Relaxed structures: Ga2S2Te

In Ga2S2Te, one Ga atom in 12 was replaced by Mn, Ag or Au. All runs used one cell of 30 atoms, in which the atoms and the lattice relaxed.

Mn substituting for Ga in Ga2S2Te (I41md), 1 in 12, spin-polarized, relaxed in r2SCAN (VASP):
30
Lattice="0 7.1781 0.0304 7.1092 0 0 3.5546 -3.6542 -15.4342" pbc="T T T"
Ga 3.555 1.95 -15.396
Te 7.109 -0.131 -14.432
S 3.555 -1.764 -13.081
S 3.555 1.672 -13.122
Ga 5.104 -0.073 -12.819
Ga 9.114 -0.073 -12.819
Te 7.109 3.592 -11.859
S 5.404 -0.004 -10.538
S 8.814 -0.004 -10.538
Ga 7.109 -1.594 -10.265
Ga 7.109 1.58 -10.266
Te 3.555 3.585 -9.322
S 7.109 1.851 -7.978
S 7.109 5.283 -7.956
Ga 5.532 3.564 -7.697
Ga 8.686 3.564 -7.697
Te 3.555 -0.013 -6.762
S 1.848 3.564 -5.412
S 5.261 3.564 -5.412
Ga 3.555 1.974 -5.137
Ga 3.555 5.154 -5.142
Te 7.109 0.03 -4.222
S 3.555 1.674 -2.855
S 3.555 5.415 -2.861
Ga 1.969 -0.047 -2.582
Ga 5.14 -0.047 -2.582
Te 7.109 3.623 -1.617
S 1.734 -0.064 -0.307
S 5.375 -0.064 -0.307
Mn 7.109 1.553 -0.013

Mn substituting for Ga in Ga2S2Te (I41md), 1 in 12, spin-polarized, relaxed in PBEsol (GPAW):
30
Lattice="0 7.0976 0.01 7.0476 0 0 3.5238 -3.57 -15.2723" pbc="T T T"
Ga 3.524 1.927 -15.242
Te 7.048 -0.066 -14.366
S 3.524 -1.757 -12.985
S 3.524 1.724 -12.948
Ga 5.077 -0.04 -12.719
Ga 9.018 -0.04 -12.719
Te 7.048 3.566 -11.816
S 5.319 0.007 -10.417
S 8.776 0.007 -10.417
Ga 7.048 -1.571 -10.171
Ga 7.048 1.587 -10.183
Te 3.524 3.563 -9.29
S 7.048 -1.815 -7.873
S 7.048 1.812 -7.879
Ga 5.474 3.546 -7.633
Ga 8.621 3.546 -7.633
Te 3.524 -0.001 -6.734
S 1.794 3.543 -5.329
S 5.254 3.543 -5.329
Ga 3.524 1.964 -5.087
Ga 3.524 5.123 -5.089
Te 7.048 0.034 -4.24
S 3.524 1.717 -2.787
S 3.524 5.345 -2.787
Ga 1.937 -0.016 -2.563
Ga 5.11 -0.016 -2.563
Te 7.048 3.529 -1.62
S 1.702 -0.007 -0.263
S 5.346 -0.007 -0.263
Mn 7.048 1.535 -0.03

Ag substituting for Ga in Ga2S2Te (I41md), 1 in 12, relaxed in r2SCAN (VASP):
30
Lattice="0 7.2075 0.1831 7.2507 0 0 3.6254 -3.9998 -15.5987" pbc="T T T"
Ag 3.625 -2.212 -15.524
Ga 3.625 1.907 -15.435
Te 7.251 -0.302 -14.42
S 3.625 1.562 -13.182
S 3.625 -1.816 -13.119
Ga 5.2 -0.172 -12.872
Ga 9.301 -0.172 -12.872
Te 7.251 3.529 -11.833
S 5.538 -0.104 -10.576
S 8.963 -0.104 -10.576
Ga 7.251 -1.692 -10.379
Ga 7.251 1.467 -10.304
Te 3.625 3.445 -9.304
S 7.251 1.715 -7.995
S 7.251 5.127 -7.909
Ga 5.657 3.416 -7.724
Ga 8.845 3.416 -7.724
Te 3.625 -0.3 -6.874
S 1.922 3.314 -5.433
S 5.329 3.314 -5.433
Ga 3.625 1.705 -5.291
Ga 3.625 4.911 -5.062
Te 7.251 6.042 -3.651
S 3.625 1.413 -3.022
S 3.625 5.152 -2.759
Ga 2.125 -0.305 -2.5
Ga 5.126 -0.305 -2.5
Te 7.251 4.004 -1.661
S 1.848 0.014 -0.335
S 5.403 0.014 -0.335

Ag substituting for Ga in Ga2S2Te (I41md), 1 in 12, relaxed in PBEsol (GPAW):
30
Lattice="0 7.1492 0.1838 7.2119 0 0 3.6059 -3.9713 -15.5027" pbc="T T T"
Ag 3.606 -2.257 -15.42
Ga 3.606 1.875 -15.328
Te 7.212 -0.302 -14.352
S 3.606 -1.825 -13.052
S 3.606 1.592 -13.05
Ga 5.181 -0.158 -12.791
Ga 9.243 -0.158 -12.791
Te 7.212 3.543 -11.813
S 5.477 -0.08 -10.482
S 8.947 -0.08 -10.482
Ga 7.212 -1.659 -10.319
Ga 7.212 1.495 -10.262
Te 3.606 3.463 -9.293
S 7.212 -2.008 -8.015
S 7.212 1.695 -7.937
Ga 5.619 3.414 -7.691
Ga 8.805 3.414 -7.691
Te 3.606 -0.324 -6.896
S 1.884 3.281 -5.385
S 5.328 3.281 -5.385
Ga 3.606 1.667 -5.295
Ga 3.606 4.87 -5.033
Te 7.212 5.903 -3.63
S 3.606 1.399 -3.009
S 3.606 5.041 -2.708
Ga 2.103 -0.336 -2.494
Ga 5.109 -0.336 -2.494
Te 7.212 3.919 -1.602
S 1.868 0.026 -0.302
S 5.344 0.026 -0.302

Au substituting for Ga in Ga2S2Te (I41md), 1 in 12, relaxed in r2SCAN (VASP):
30
Lattice="0 7.2341 0.0425 7.0811 0 0 3.5406 -3.708 -15.4256" pbc="T T T"
Ga 3.541 1.914 -15.351
Te 7.081 -0.11 -14.401
S 3.541 -1.828 -13.053
S 3.541 1.621 -13.098
Ga 5.056 -0.16 -12.789
Ga 9.106 -0.16 -12.789
Te 7.081 3.625 -11.802
S 5.384 -0.011 -10.504
S 8.779 -0.011 -10.504
Ga 7.081 -1.6 -10.227
Ga 7.081 1.576 -10.24
Te 3.541 3.611 -9.303
S 7.081 1.862 -7.95
S 7.081 5.303 -7.908
Ga 5.51 3.578 -7.672
Ga 8.652 3.578 -7.672
Te 3.541 -0.045 -6.716
S 1.841 3.56 -5.383
S 5.24 3.56 -5.383
Ga 3.541 1.963 -5.109
Ga 3.541 5.156 -5.096
Te 7.081 -0.032 -4.236
S 3.541 1.65 -2.831
S 3.541 5.435 -2.814
Ga 1.954 -0.069 -2.568
Ga 5.127 -0.069 -2.568
Te 7.081 3.819 -1.764
Au 7.081 1.725 -0.385
S 1.687 -0.054 -0.292
S 5.394 -0.054 -0.292

Au substituting for Ga in Ga2S2Te (I41md), 1 in 12, relaxed in PBEsol (GPAW):
30
Lattice="0 7.0817 0.0138 7.0284 0 0 3.5142 -3.5694 -15.3207" pbc="T T T"
Te 7.028 -0.22 -14.391
S 3.514 1.632 -13.046
S 3.514 -1.865 -12.933
Ga 5.042 -0.147 -12.749
Ga 9.015 -0.147 -12.749
Te 7.028 3.576 -11.832
S 5.3 0.018 -10.443
S 8.757 0.018 -10.443
Ga 7.028 -1.55 -10.178
Ga 7.028 1.588 -10.21
Te 3.514 3.565 -9.31
S 7.028 -1.809 -7.881
S 7.028 1.8 -7.901
Ga 5.458 3.533 -7.648
Ga 8.599 3.533 -7.648
Te 3.514 -0.007 -6.749
S 1.785 3.527 -5.341
S 5.243 3.527 -5.341
Ga 3.514 1.946 -5.091
Ga 3.514 5.11 -5.091
Te 7.028 0.006 -4.211
S 3.514 1.721 -2.791
S 3.514 5.322 -2.793
Ga 1.935 -0.016 -2.518
Ga 5.093 -0.016 -2.518
Te 7.028 3.701 -1.86
S 1.734 -0.011 -0.237
S 5.295 -0.011 -0.237
Au 7.028 1.814 -0.148
Ga 7.028 5.514 -0.007
